Relaxed structures: Cd2MgZnS3Te

One point defect at a time was put into Cd2MgZnS3Te: Cd-on-Zn antisite; S interstitial. The perfect cell has 32 atoms. Its lattice was held, and the atoms relaxed.

Cd2MgZnS3Te (Pm), relaxed in r2SCAN:
{"group": "Pm", "cell": {"a": 6.77, "b": 4.19, "c": 7.181, "beta": 90.86}, "sites": [["Cd", "1a", 0.9891, 0, 0.1588], ["Cd", "1b", 0.4875, 0.5, 0.3175], ["Mg", "1b", 0.046, 0.5, 0.6684], ["S", "1a", 0.1399, 0, 0.8314], ["S", "1a", 0.6109, 0, 0.155], ["S", "1b", 0.1106, 0.5, 0.3316], ["Te", "1b", 0.6309, 0.5, 0.6845], ["Zn", "1a", 0.4851, 0, 0.8529]]}

A neutral Cd-on-Zn antisite in Cd2MgZnS3Te (Pm), 32-atom cell, relaxed in r2SCAN:
32
Lattice="-6.7161 0 -7.1295 6.8236 0 -7.2314 6.7699 -8.3807 -0.051" pbc="T T T"
S 4.241 -4.211 -13.291
Cd 0.07 0 -13.185
Cd 3.394 -6.273 -12.085
Cd 3.379 -2.122 -12.135
S 0.842 -2.118 -11.974
Mg 7.096 -6.272 -9.622
Te 4.427 -2.219 -9.565
Mg 0.326 -2.109 -9.571
Te 4.302 -6.291 -9.452
Te -2.468 -2.089 -9.401
S 1.014 -4.171 -8.393
S 7.784 -4.21 -8.444
S 0.852 0 -8.42
Zn 3.338 -4.187 -8.257
Cd 3.375 0 -8.309
Zn -3.443 0 -8.191
S 4.187 -4.169 -6.111
Cd 6.74 -4.2 -6.092
Cd -0.03 -4.18 -6.041
S -2.621 0 -6.028
Cd -0.066 0 -6.027
S 4.251 0 -5.958
Cd 3.326 -6.259 -4.955
S 7.564 -6.293 -4.869
Cd 3.34 -2.108 -4.904
S 0.788 -6.263 -4.794
S 0.794 -2.087 -4.818
Mg 7.165 -6.274 -2.44
Te 4.373 -6.162 -2.384
Mg 0.395 -2.106 -2.389
S 0.94 0 -1.205
Zn 3.284 -4.194 -1.077

A neutral Cd-on-Zn antisite in Cd2MgZnS3Te (Pm), 32-atom cell, relaxed in PBEsol:
32
Lattice="-6.6621 0 -7.0878 6.7567 0 -7.1778 6.7094 -8.3269 -0.045" pbc="T T T"
S 4.192 -4.183 -13.192
Cd 0.048 0 -13.092
Cd 3.34 -2.106 -12.051
Cd 3.35 -6.234 -12.005
S 0.825 -2.103 -11.913
Mg 7.036 -6.232 -9.557
Te 4.379 -2.21 -9.501
Mg 0.327 -2.095 -9.512
Te 4.246 -6.251 -9.389
Te -2.463 -2.076 -9.344
S 7.701 -4.184 -8.366
S 0.839 0 -8.354
S 0.991 -4.143 -8.321
Cd 3.344 0 -8.258
Zn 3.298 -4.158 -8.192
Zn -3.422 0 -8.131
S 4.144 -4.143 -6.059
Cd -0.04 -4.154 -5.997
Cd 6.67 -4.173 -6.042
S -2.598 0 -5.984
Cd -0.07 0 -5.989
S 4.2 0 -5.918
Cd 3.293 -6.221 -4.918
Cd 3.303 -2.093 -4.873
S 7.49 -6.253 -4.849
S 0.778 -6.224 -4.78
S 0.781 -2.074 -4.804
Mg 7.122 -6.235 -2.421
Te 4.332 -6.117 -2.369
Mg 0.412 -2.092 -2.376
S 0.925 0 -1.177
Zn 3.251 -4.169 -1.059

A neutral S interstitial in Cd2MgZnS3Te (Pm), 32-atom cell, relaxed in r2SCAN:
33
Lattice="-6.7161 0 -7.1295 6.8236 0 -7.2314 6.7699 -8.3807 -0.051" pbc="T T T"
S 4.158 -4.216 -13.369
Cd -0.046 -0.068 -13.251
Cd 3.52 -6.35 -12.156
Cd 3.366 -2.125 -12.163
S 0.84 -2.072 -11.949
Mg 0.869 -6.252 -9.613
Mg 7.469 -6.188 -9.629
Te 4.456 -6.315 -9.5
Te 4.307 -2.179 -9.55
Mg 0.483 -2.038 -9.535
Te -2.329 -2.066 -9.36
S 7.846 -8.337 -8.407
S 1.119 -4.132 -8.416
S 7.555 -4.01 -8.353
Zn 3.449 -4.239 -8.291
Zn 3.47 -8.365 -8.228
Zn 3.349 -0.259 -8.095
Cd -0.122 -4.21 -6.187
S 4.178 -4.207 -6.11
S 4.23 -8.373 -6.035
Cd 6.805 -8.378 -6.043
Cd 6.707 -4.176 -5.968
S 4.137 -0.214 -5.941
Cd 3.104 -6.295 -5.234
S 0.588 -6.301 -4.918
S 7.674 -6.275 -4.903
Cd 3.256 -2.27 -4.764
S 0.722 -2.164 -4.812
S 3.146 -5.547 -2.766
Mg 0.248 -1.998 -2.41
Te 4.951 -6.814 -1.832
S 1.063 -0.014 -1.184
Zn 3.035 -3.93 -1.051

A neutral S interstitial in Cd2MgZnS3Te (Pm), 32-atom cell, relaxed in PBEsol:
33
Lattice="-6.6621 0 -7.0878 6.7567 0 -7.1778 6.7094 -8.3269 -0.045" pbc="T T T"
S 4.106 -4.189 -13.281
Cd -0.065 -0.055 -13.149
Cd 3.461 -6.307 -12.092
Cd 3.316 -2.117 -12.093
S 0.813 -2.059 -11.891
Mg 0.928 -6.218 -9.562
Mg 7.393 -6.151 -9.556
Te 4.249 -2.149 -9.499
Mg 0.486 -2.021 -9.478
Te 4.386 -6.27 -9.448
Te -2.328 -2.052 -9.307
S 1.097 -4.102 -8.353
S 7.76 -8.279 -8.331
S 7.465 -3.99 -8.293
Zn 3.43 -8.311 -8.16
Zn 3.409 -4.198 -8.231
Zn 3.315 -0.244 -8.038
Cd -0.134 -4.202 -6.156
S 4.132 -4.174 -6.062
S 4.19 -8.323 -5.984
Cd 0.025 -0.012 -5.953
Cd 6.635 -4.148 -5.927
S 4.09 -0.213 -5.887
Cd 3.092 -6.254 -5.185
S 0.593 -6.255 -4.885
S 7.586 -6.239 -4.892
S 0.7 -2.164 -4.803
Cd 3.209 -2.254 -4.731
S 3.139 -5.543 -2.735
Mg 0.25 -1.975 -2.403
Te 4.96 -6.751 -1.728
Zn 3.001 -3.914 -1.052
S 1.044 -0.015 -1.149
